Ag2CdGeSSe3 (Aem2)

This crystal was built from Ag2HgGeSSe3 (Cm) by replacing Hg by Cd, then rearranging the S and Se atoms into a pattern of space group Aem2.

How was it computed?
HSE06: hybrid DFT (VASP), gave the structure
r2SCAN: meta-GGA DFT (VASP), relaxed for itself

Computing times, on virtual CPUs of a shared Intel Xeon server
Method | k-points | One run
HSE06 (VASP) | 2×2×2 | 4.4 min on 12 CPUs
r2SCAN (VASP) | 4×4×3 | 5.1 min on 4 CPUs
One run is the wall time to compute the 16-atom cell from scratch, at fixed geometry with those k-points, plus any analysis of its bands, orbitals and charges, which differs between methods. Semilocal runs correct the energies, forces and stresses of HSE06 (VASP) for a coarse k-mesh, and a single run's time leaves them out.

The formation energy's elemental references include the S8 molecule. The HSE06 k-mesh is coarse, which can put its gap about 0.05 eV off.

Where are the atoms?
The crystal is orthorhombic (Aem2). Its primitive cell in POSCAR format:
Ag2CdGeSSe3
1.0
-0.0305 -4.1459 -6.0668
0.028 4.1459 -6.0668
8.1941 -0.0577 -0.0017
S Se Ge Ag Cd
2 6 2 4 2
Direct
0.8714 0.8714 0.9819
0.3714 0.3714 0.0349
0.377 0.377 0.4848
0.877 0.877 0.5319
0.9134 0.3686 0.2497
0.4134 0.8686 0.767
0.3686 0.9134 0.2497
0.8686 0.4134 0.767
0.7595 0.7595 0.7641
0.2595 0.2595 0.2526
0.2628 0.7628 0.5084
0.7421 0.2421 0.0084
0.7628 0.2628 0.5084
0.2421 0.7421 0.0084
0.7597 0.7597 0.2534
0.2597 0.2597 0.7633

What does the calculation predict?
Property | Method and value
Band gap (eV) | HSE06 gives 1.05, r2SCAN gives 0.38
Formation energy (eV/atom) | HSE06 gives −0.411, r2SCAN gives −0.381
Volume per atom (Å³) | HSE06 gives 25.76, r2SCAN gives 25.53

In HSE06 the valence edge is mainly Se p and Ag d. Local-orbital PBEsol in the program SIESTA disagrees on the band gap, giving 0.00 eV. PBEsol in the program VASP disagrees on the band gap, giving 0.00 eV.

What is known of its stability?
At 0 K, the machine-learned potential PET-OMAD-S finds no imaginary vibration at the zone centre.